Trigonal Ce2AgAuSi2 from first principles

This crystal was modelled from CeAgGe (P63mc) by making a 1 + 1 superlattice of Ag and Au (0001) planes, then replacing Ge by Si.

We optimised the atoms and lattice with plane-wave PBEsol in VASP, keeping the symmetry. For comparison we relaxed it with the machine-learned potential MACE-MPA-0 and r2SCAN (VASP).

Computing times, on virtual CPUs of a shared Intel Xeon server
Method | k-points | One run
PBEsol (VASP) | 10×10×5 | 7.6 min on 4 CPUs
r2SCAN (VASP) | 10×10×5 | 4.3 min on 16 CPUs
MACE-MPA-0 | n/a | under 1 s on 1 CPU
One run is the wall time to compute the 6-atom cell from scratch, at fixed geometry with those k-points, plus any analysis of its bands, orbitals and charges, which differs between methods.

The relaxed crystal lies within 0.1 Å of the higher symmetry P-6m2. In a test of crystals so near a higher symmetry, about one in twenty had stopped over 1 meV per atom short of its minimum. Bulk Ce2AgAuSi2 was computed with parallel spins. At its relaxed geometry under PBEsol, one antiparallel start ends about 25 meV per magnetic atom higher, and no other order was tried.

The crystal is trigonal (P3m1). Its primitive cell in JSON:
{"lattice_angstrom": [[4.3227, 0.0, 0.0], [-2.1614, 3.7436, 0.0], [0.0, 0.0, 7.8364]], "species": ["Si", "Si", "Au", "Ag", "Ce", "Ce"], "fractional": [[0.3333, 0.6667, 0.7636], [0.6667, 0.3333, 0.2643], [0.3333, 0.6667, 0.2626], [0.6667, 0.3333, 0.763], [0.0, 0.0, 0.0143], [0.0, 0.0, 0.5123]]}

At 0 K, MACE-MPA-0 finds no imaginary vibration in a supercell of 24 atoms.

Formation energy (eV/atom): PBEsol gives −0.581, MACE-MPA-0 gives −0.589, r2SCAN gives −0.681
Spin moment per atom (μB): PBEsol gives 0.31, r2SCAN gives 0.35
Volume per atom (Å³): PBEsol gives 21.14, MACE-MPA-0 gives 22.17, r2SCAN gives 22.48
Bulk modulus (GPa): MACE-MPA-0 gives 69

It has no band gap in PBEsol, and the states at the Fermi level are mainly Ce f. The hybrid HSE06 in the program VASP has no result, as it failed a test of convergence.